Relaxed structures: GeTe

In GeTe, every Te atom was replaced by S or Se. Each began in the structure of GeTe, and the atoms and the lattice relaxed within its symmetry.

GeS (R3m), relaxed in LDA (VASP):
{"group": "R3m", "cell": {"a": 3.735, "c": 9.379}, "sites": [["Ge", "3a", 0, 0, 0.0011], ["S", "3a", 0, 0, 0.4779]]}

GeSe (R3m), relaxed in LDA (VASP):
{"group": "R3m", "cell": {"a": 3.892, "c": 9.779}, "sites": [["Ge", "3a", 0, 0, 0.0012], ["Se", "3a", 0, 0, 0.4778]]}
